Relaxed structures: SnHfO3

Hydrostatic pressure was applied to SnHfO3. The atoms and the lattice relaxed at each pressure.

SnHfO3 (Pm-3m), unstable to distortion according to a learned potential, relaxed in PBEsol (VASP):
{"group": "Pm-3m", "cell": {"a": 4.094}, "sites": [["Hf", "1b", 0.5, 0.5, 0.5], ["O", "3c", 0, 0.5, 0.5], ["Sn", "1a", 0, 0, 0]]}

SnHfO3 (Pm-3m), at 3 GPa, relaxed in PBEsol (VASP):
{"group": "Pm-3m", "cell": {"a": 4.073}, "sites": [["Hf", "1b", 0.5, 0.5, 0.5], ["O", "3c", 0, 0.5, 0.5], ["Sn", "1a", 0, 0, 0]]}

SnHfO3 (Pm-3m), at 6 GPa, relaxed in PBEsol (VASP):
{"group": "Pm-3m", "cell": {"a": 4.052}, "sites": [["Hf", "1b", 0.5, 0.5, 0.5], ["O", "3c", 0, 0.5, 0.5], ["Sn", "1a", 0, 0, 0]]}

SnHfO3 (Pm-3m), at 12 GPa, relaxed in PBEsol (VASP):
{"group": "Pm-3m", "cell": {"a": 4.016}, "sites": [["Hf", "1b", 0.5, 0.5, 0.5], ["O", "3c", 0, 0.5, 0.5], ["Sn", "1a", 0, 0, 0]]}
